Computed properties of Al2TeSe (P63mc)

This crystal was derived from In2TeSe (P63mc; itself made from InSe by substitution) by replacing In by Al.

The geometry is from r2SCAN+D3(BJ) (VASP, 450 eV cutoff) under symmetry constraints. Single-point runs followed with G0W0@PBE (VASP). Values from rev-vdW-DF2 (VASP) follow a separate relaxation.

Computing times, on virtual CPUs of a shared AMD EPYC server
Method | k-points | One run
r2SCAN+D3(BJ) (VASP) | 8×8×2 | not given
r2SCAN+D3(BJ) (GPAW) | 8×8×2 | 4.7 min on 2 CPUs
rev-vdW-DF2 (VASP) | 8×8×2 | not given
r2SCAN+D4 (VASP) | 8×8×2 | not given
HSE06@PBE (GPAW) | 4×4×1 | 34 s on 2 CPUs
G0W0@PBE (VASP) | 4×4×1 | not given
One run is the wall time to compute the 8-atom cell from scratch, at fixed geometry with those k-points, plus any analysis of its bands, orbitals and charges, which differs between methods.

The G0W0@PBE gap is rough, as its k-mesh is coarse. Spin-orbit coupling is left out of the properties listed below, though the crystal holds Te.

The crystal is hexagonal (P63mc). Its primitive cell in extended XYZ format, in Å:
8
Lattice="3.9108 0 0 -1.9554 3.3868 0 0 0 16.9175" pbc="T T T"
Se 1.955 1.129 6.641
Se 0 2.258 15.099
Al 0 2.258 5.579
Al 1.955 1.129 14.038
Al 1.955 1.129 11.478
Al 0 2.258 3.019
Te 0 2.258 10.137
Te 1.955 1.129 1.679

Band gap (eV): r2SCAN+D3(BJ) gives 1.25, G0W0@PBE gives 1.71, rev-vdW-DF2 gives 0.91
Formation energy (eV/atom): r2SCAN+D3(BJ) gives −0.585, rev-vdW-DF2 gives −0.526
Volume per atom (Å³): r2SCAN+D3(BJ) gives 28.01, rev-vdW-DF2 gives 28.23
Bulk modulus (GPa): r2SCAN+D3(BJ) gives 27, rev-vdW-DF2 gives 27

In r2SCAN+D3(BJ) the gap is indirect; the valence edge is mainly Se p and Te p. The machine-learned potential PET-OMAD-S+D3(BJ) disagrees on the formation energy, giving −0.373 eV/atom.

At 0 K, rev-vdW-DF2 finds no imaginary vibration at the zone centre, though the machine-learned potential PET-OMAD-S+D3(BJ) finds a vibration that is very soft or unstable.